Relaxed structures from a DFT study of Na on Si's site in Si3N4 (P63/m)

They can include metastable forms, forms that only their symmetry keeps from distorting, and reference structures, such as a clean host or a free molecule. Many lattices were held, and may come from another functional.

A supercell with the defect (48 N, 1 Na and 35 Si atoms, charge -3), relaxed in r2SCAN:
84
Lattice="3.8027 -6.5864 5.8111 -7.6053 0 5.8111 -3.8027 -6.5864 -5.8111" pbc="T T T"
N -2.815 -8.727 -2.181
N -2.404 -4.577 -2.184
N -6.299 -6.454 -2.139
N -1.259 -10.99 -1.037
N -8.99 -6.814 -0.754
Si -3.571 -9.301 -0.721
N -5.173 -8.575 -0.72
N -1.493 -6.756 -0.736
Si -6.196 -5.437 -0.739
Si -1.595 -5.044 -0.738
N -1.381 -1.953 -0.738
N -4.767 -4.469 -0.641
Na -0.344 -10.519 0.732
N -7.6 -8.768 0.7
N -2.792 -8.761 0.728
Si -6.004 -8.105 0.732
Si -8.98 -7.71 0.728
Si -1.379 -7.706 0.734
N -6.195 -6.384 0.738
N -2.384 -4.568 0.743
N -3.803 -2.198 0.739
Si -2.217 -1.494 0.719
N 0.036 -8.481 0.756
Si -3.984 -3.92 0.754
N -3.88 -11 2.147
Si -2.479 -12.03 2.228
Si -5.45 -11.665 2.179
Si -3.582 -9.299 2.175
N -5.177 -8.561 2.184
N -8.981 -6.809 2.207
N -1.514 -6.759 2.205
Si -6.21 -5.439 2.189
Si 1.424 -5.406 2.183
Si -9.175 -5.067 2.156
Si -1.575 -5.052 2.194
N -7.557 -4.392 2.242
N -4.795 -4.437 2.186
N 0.017 -4.377 2.189
Si -7.398 -2.684 2.183
Si 0.212 -2.658 2.181
N -1.38 -1.967 2.175
N -1.248 -11.021 2.499
N -6.246 -11.215 3.631
Si -7.848 -10.501 3.619
N -7.602 -8.775 3.628
N -2.813 -8.74 3.63
Si 1.551 -8.135 3.599
Si -1.395 -7.754 3.618
N -6.175 -6.381 3.646
N 1.294 -6.437 3.574
N -2.43 -4.598 3.638
Si -4.009 -3.913 3.617
N -6.581 -2.173 3.634
N -3.806 -2.218 3.597
Si -2.219 -1.546 3.644
Si -5.174 -1.164 3.624
Si -0.241 -10.537 3.66
N -0.029 -8.808 3.678
Si -6.013 -8.116 3.65
Si -8.988 -7.744 3.654
N -3.753 -10.98 5.017
Si 1.331 -5.442 5.026
N -4.828 -4.361 5.046
Si -5.371 -11.658 5.099
Si -3.597 -9.272 5.075
N -5.154 -8.537 5.089
N -1.447 -6.808 5.085
Si -6.202 -5.409 5.087
Si -1.628 -5.085 5.091
N -7.596 -4.378 5.101
N -0.071 -4.413 5.092
Si -7.401 -2.657 5.083
N -6.029 -11.27 6.532
N -2.779 -8.788 6.537
Si -6.017 -8.051 6.54
Si -1.39 -7.758 6.531
N 1.375 -6.372 6.531
N -6.04 -6.295 6.529
N -2.476 -4.646 6.525
Si -4.024 -3.891 6.503
N -6.593 -2.146 6.536
N -4.811 -4.361 7.927
N -5.148 -8.535 7.991
N -1.439 -6.808 7.978

A supercell with the defect (120 N, 1 Na and 89 Si atoms, charge -3), relaxed in r2SCAN:
210
Lattice="0 -13.1728 0 -11.408 -6.5864 0 0 0 -14.5277" pbc="T T T"
N -9.84 -17.859 -13.801
N -6.577 -15.385 -13.801
N -3.804 -15.366 -13.802
N -11.361 -15.062 -13.802
Si -9.81 -14.635 -13.802
Si -5.199 -14.344 -13.801
N -2.429 -12.95 -13.801
N -9.831 -12.87 -13.801
N -6.306 -11.246 -13.801
Si -7.845 -10.472 -13.801
Na -0.354 -10.518 -13.8
N -7.602 -8.768 -13.801
N -2.79 -8.76 -13.801
N -10.395 -8.734 -13.801
Si -6.002 -8.111 -13.801
Si -8.979 -7.708 -13.801
Si -1.374 -7.711 -13.801
N -6.183 -6.383 -13.801
N -2.406 -4.578 -13.801
Si -3.998 -3.91 -13.801
Si -2.218 -1.483 -13.801
Si -9.181 -18.241 -12.369
Si -10.006 -11.988 -12.351
Si -5.449 -11.672 -12.356
N -3.89 -10.998 -12.357
Si -3.571 -9.301 -12.354
N -4.791 -4.438 -12.351
Si -7.397 -15.86 -12.342
N -8.944 -15.106 -12.343
N -5.251 -13.397 -12.348
Si -2.479 -12.019 -12.298
N -11.406 -10.963 -12.343
N -8.641 -10.926 -12.323
Si -11.203 -9.243 -12.349
N -5.176 -8.571 -12.348
N -8.972 -6.812 -12.317
N -1.498 -6.758 -12.324
Si -6.212 -5.436 -12.344
Si -1.594 -5.053 -12.342
N -7.561 -4.395 -12.278
N -1.383 -1.958 -12.343
N -1.269 -10.984 -12.023
N -10.024 -17.785 -10.887
N -6.578 -15.359 -10.883
Si -9.828 -14.699 -10.917
Si -5.187 -14.337 -10.894
N -9.995 -12.957 -10.902
N -2.518 -13.032 -10.851
N -6.259 -11.228 -10.883
Si -7.818 -10.484 -10.88
Si -0.241 -10.519 -10.87
N -10.392 -8.757 -10.886
N -7.592 -8.78 -10.857
N -0.006 -8.778 -10.852
N -2.819 -8.731 -10.884
Si -5.997 -8.115 -10.898
Si -8.977 -7.745 -10.887
Si -1.392 -7.747 -10.908
N -6.169 -6.392 -10.888
N -2.416 -4.587 -10.878
Si -4.014 -3.93 -10.894
N -3.823 -2.224 -10.892
Si -2.238 -1.539 -10.887
Si -9.201 -18.237 -9.452
Si -2.403 -12.02 -9.454
Si -7.398 -15.854 -9.446
N -8.974 -15.134 -9.446
N -5.229 -13.385 -9.437
Si -10.028 -12.024 -9.448
Si -5.387 -11.659 -9.447
N -11.406 -10.98 -9.432
N -8.632 -10.994 -9.43
N -3.798 -10.98 -9.438
N -0.992 -11.029 -9.362
Si -11.202 -9.263 -9.443
Si -3.589 -9.265 -9.446
N -5.183 -8.575 -9.433
N -9.008 -6.796 -9.43
N -1.412 -6.793 -9.437
Si -6.225 -5.441 -9.443
Si -1.589 -5.073 -9.441
N -7.599 -4.399 -9.42
N -4.815 -4.43 -9.436
N -1.38 -1.982 -9.436
N -10.005 -17.782 -7.977
N -11.4 -15.373 -7.971
N -6.584 -15.358 -7.988
Si -9.812 -14.699 -7.996
Si -5.188 -14.333 -7.992
N -9.997 -12.971 -7.99
N -2.406 -12.973 -7.983
N -6.228 -11.209 -7.989
Si -7.813 -10.506 -7.988
Si -0.191 -10.511 -7.968
N -10.393 -8.762 -7.987
N -7.608 -8.79 -7.977
N -2.785 -8.759 -7.987
Si -6.014 -8.118 -7.99
Si -8.986 -7.745 -7.989
Si -1.375 -7.75 -7.994
N -6.189 -6.393 -7.987
N -2.424 -4.619 -7.986
Si -4.009 -3.918 -7.991
N -3.806 -2.202 -7.988
Si -2.216 -1.515 -7.99
Si -9.176 -18.243 -6.537
Si -7.39 -15.854 -6.538
N -8.969 -15.139 -6.538
N -5.219 -13.384 -6.538
Si -10.027 -12.025 -6.538
Si -2.41 -12.023 -6.538
Si -5.387 -11.658 -6.538
N -11.407 -10.981 -6.538
N -8.622 -11.008 -6.538
N -3.797 -10.981 -6.538
N -1.007 -11.009 -6.537
Si -11.203 -9.263 -6.538
Si -3.587 -9.265 -6.538
N -5.178 -8.568 -6.538
N -9.008 -6.798 -6.537
N -1.406 -6.797 -6.538
Si -6.214 -5.442 -6.538
Si -1.59 -5.076 -6.538
N -7.585 -4.398 -6.538
N -4.811 -4.423 -6.538
N -1.38 -1.976 -6.538
N -10.005 -17.782 -5.098
N -11.4 -15.373 -5.104
N -6.584 -15.358 -5.087
Si -9.812 -14.699 -5.08
Si -5.188 -14.333 -5.083
N -9.997 -12.971 -5.085
N -2.406 -12.973 -5.092
N -6.228 -11.209 -5.087
Si -7.813 -10.506 -5.088
Si -0.191 -10.511 -5.106
N -10.393 -8.762 -5.089
N -7.608 -8.79 -5.097
N -2.785 -8.759 -5.089
Si -6.014 -8.118 -5.085
Si -8.986 -7.745 -5.086
Si -1.375 -7.75 -5.081
N -6.189 -6.393 -5.088
N -2.424 -4.619 -5.09
Si -4.009 -3.918 -5.084
N -3.806 -2.202 -5.087
Si -2.216 -1.515 -5.085
N -0.992 -11.028 -3.712
N -7.599 -4.399 -3.655
Si -9.201 -18.237 -3.623
Si -7.398 -15.854 -3.629
N -8.974 -15.134 -3.629
N -5.229 -13.385 -3.638
Si -10.028 -12.024 -3.627
Si -2.403 -12.02 -3.621
Si -5.387 -11.659 -3.628
N -11.406 -10.98 -3.644
N -8.632 -10.994 -3.645
N -3.798 -10.98 -3.637
Si -11.202 -9.263 -3.632
Si -3.589 -9.265 -3.629
N -5.182 -8.575 -3.643
N -9.008 -6.796 -3.645
N -1.412 -6.793 -3.638
Si -6.225 -5.441 -3.632
Si -1.589 -5.073 -3.634
N -4.815 -4.43 -3.639
N -1.38 -1.982 -3.64
N -10.024 -17.785 -2.188
N -6.578 -15.359 -2.192
Si -9.828 -14.699 -2.158
Si -5.187 -14.337 -2.182
N -9.995 -12.957 -2.173
N -2.518 -13.031 -2.224
N -6.259 -11.228 -2.192
Si -7.818 -10.484 -2.196
Si -0.241 -10.519 -2.204
N -10.392 -8.757 -2.189
N -7.592 -8.78 -2.217
N -0.006 -8.778 -2.223
N -2.819 -8.732 -2.191
Si -5.997 -8.114 -2.177
Si -8.977 -7.745 -2.188
Si -1.392 -7.747 -2.167
N -6.169 -6.392 -2.187
N -2.416 -4.587 -2.197
Si -4.014 -3.93 -2.181
N -3.822 -2.224 -2.183
Si -2.238 -1.539 -2.188
N -1.267 -10.985 -1.051
Si -2.478 -12.019 -0.776
N -8.641 -10.926 -0.752
N -8.972 -6.812 -0.758
N -1.499 -6.758 -0.751
N -7.561 -4.395 -0.797
Si -9.181 -18.241 -0.706
Si -7.397 -15.86 -0.733
N -8.944 -15.106 -0.733
N -5.251 -13.397 -0.727
Si -10.006 -11.988 -0.724
Si -5.448 -11.672 -0.72
N -11.407 -10.963 -0.733
N -3.89 -10.998 -0.718
Si -3.571 -9.301 -0.721
Si -11.203 -9.243 -0.726
N -5.176 -8.571 -0.727
Si -6.212 -5.436 -0.731
Si -1.594 -5.053 -0.733
N -4.791 -4.438 -0.724
N -1.383 -1.958 -0.732

A supercell with the defect (48 N, 1 Na and 35 Si atoms, charge -3), relaxed in HSE06:
84
Lattice="3.7991 -6.5802 5.8041 -7.5982 0 5.8041 -3.7991 -6.5802 -5.8041" pbc="T T T"
N -2.811 -8.722 -2.179
N -2.403 -4.577 -2.183
N -6.294 -6.458 -2.137
N -1.267 -10.984 -1.042
N -8.979 -6.812 -0.755
Si -3.563 -9.3 -0.721
N -5.166 -8.575 -0.72
N -1.49 -6.753 -0.735
Si -6.19 -5.439 -0.74
Si -1.594 -5.042 -0.738
N -1.378 -1.958 -0.738
N -4.762 -4.472 -0.639
Na -0.348 -10.519 0.73
N -7.592 -8.764 0.698
N -2.789 -8.756 0.726
Si -5.996 -8.105 0.73
Si -8.968 -7.706 0.726
Si -1.377 -7.702 0.733
N -6.187 -6.385 0.735
N -2.381 -4.568 0.742
N -3.798 -2.201 0.738
Si -2.214 -1.5 0.718
N 0.037 -8.477 0.755
Si -3.981 -3.921 0.754
N -3.879 -10.995 2.144
Si -2.482 -12.027 2.226
Si -5.447 -11.657 2.176
Si -3.575 -9.297 2.172
N -5.171 -8.56 2.181
N -8.97 -6.806 2.204
N -1.511 -6.756 2.202
Si -6.204 -5.442 2.186
Si 1.422 -5.407 2.182
Si -9.163 -5.066 2.153
Si -1.573 -5.05 2.191
N -7.547 -4.393 2.241
N -4.79 -4.44 2.183
N 0.018 -4.378 2.186
Si -7.388 -2.687 2.18
Si 0.215 -2.661 2.177
N -1.377 -1.972 2.171
N -1.255 -11.015 2.5
N -6.242 -11.209 3.627
Si -7.844 -10.496 3.612
N -7.594 -8.772 3.623
N -2.809 -8.735 3.625
Si -6.006 -8.116 3.645
Si 1.551 -8.136 3.594
Si -1.391 -7.751 3.612
Si -8.977 -7.741 3.65
N -6.169 -6.382 3.641
N 1.291 -6.44 3.569
N -2.429 -4.599 3.633
Si -4.007 -3.915 3.612
N -6.573 -2.176 3.629
N -3.801 -2.222 3.591
Si -2.215 -1.554 3.639
Si -5.166 -1.166 3.618
Si -0.243 -10.532 3.657
N -0.028 -8.806 3.675
N -3.748 -10.975 5.008
Si 1.324 -5.445 5.018
N -4.825 -4.363 5.039
Si -5.363 -11.651 5.091
Si -3.591 -9.268 5.068
N -5.147 -8.534 5.083
N -1.444 -6.806 5.078
Si -6.198 -5.41 5.08
Si -1.628 -5.084 5.084
N -7.589 -4.379 5.094
N -0.073 -4.415 5.085
Si -7.391 -2.66 5.076
N -6.019 -11.265 6.523
N -2.774 -8.784 6.528
Si -6.009 -8.048 6.532
Si -1.386 -7.754 6.522
N 1.373 -6.373 6.523
N -6.034 -6.295 6.521
N -2.476 -4.647 6.516
Si -4.022 -3.892 6.493
N -6.584 -2.148 6.527
N -4.807 -4.362 7.916
N -5.141 -8.533 7.98
N -1.437 -6.806 7.967

A supercell with the defect (48 N, 1 Na and 35 Si atoms, charge -3), relaxed in PBEsol:
84
Lattice="3.8129 -6.6042 5.8211 -7.6259 0 5.8211 -3.8129 -6.6042 -5.8211" pbc="T T T"
N -2.814 -8.744 -2.188
N -2.418 -4.587 -2.191
N -6.317 -6.491 -2.145
N -1.304 -10.995 -1.047
N -9.009 -6.825 -0.756
Si -3.559 -9.341 -0.725
N -5.175 -8.617 -0.723
N -1.487 -6.771 -0.735
Si -6.215 -5.466 -0.745
Si -1.603 -5.052 -0.739
N -1.375 -1.971 -0.74
N -4.783 -4.493 -0.641
Na -0.368 -10.578 0.732
N -7.618 -8.795 0.697
N -2.792 -8.784 0.728
Si -6.011 -8.145 0.731
Si -8.992 -7.725 0.728
Si -1.373 -7.73 0.736
N -6.213 -6.417 0.735
N -2.393 -4.577 0.745
N -3.81 -2.209 0.742
Si -2.216 -1.514 0.72
N 0.037 -8.533 0.762
Si -4.002 -3.934 0.757
N -3.9 -11.038 2.147
Si -2.503 -12.078 2.233
Si -5.477 -11.692 2.181
Si -3.573 -9.338 2.179
N -5.181 -8.601 2.188
N -8.997 -6.819 2.21
N -1.509 -6.774 2.206
Si -6.232 -5.471 2.191
Si 1.423 -5.433 2.19
Si -9.2 -5.072 2.159
Si -1.58 -5.06 2.198
N -4.818 -4.459 2.188
N -7.575 -4.41 2.25
N 0.02 -4.393 2.196
Si -7.402 -2.699 2.187
Si 0.228 -2.671 2.183
N -1.375 -1.988 2.176
N -1.289 -11.031 2.51
N -6.277 -11.245 3.64
Si -7.884 -10.527 3.623
N -7.62 -8.801 3.631
N -2.812 -8.759 3.637
Si 1.563 -8.177 3.605
Si -1.388 -7.771 3.622
N 1.296 -6.472 3.582
N -2.445 -4.61 3.642
Si -4.032 -3.928 3.621
N -6.585 -2.182 3.64
N -3.814 -2.231 3.6
Si -5.176 -1.163 3.629
Si -0.253 -10.567 3.669
N -0.026 -8.838 3.691
Si -6.022 -8.155 3.654
Si -9.002 -7.759 3.661
N -6.193 -6.414 3.651
Si -2.216 -1.573 3.65
N -3.76 -11.015 5.017
Si 1.319 -5.472 5.032
Si -5.385 -11.681 5.105
Si -3.593 -9.302 5.083
N -5.16 -8.573 5.099
N -1.445 -6.824 5.093
Si -6.228 -5.44 5.095
Si -1.643 -5.096 5.1
N -7.617 -4.395 5.11
N -4.856 -4.379 5.052
N -0.078 -4.434 5.103
Si -7.406 -2.672 5.091
N -6.051 -11.285 6.542
N -2.773 -8.817 6.548
Si -1.384 -7.776 6.541
N 1.381 -6.402 6.542
N -6.059 -6.33 6.542
N -2.498 -4.661 6.535
Si -4.049 -3.902 6.51
N -6.597 -2.152 6.545
Si -6.03 -8.093 6.552
N -4.835 -4.375 7.94
N -5.151 -8.57 8.004
N -1.439 -6.822 7.99
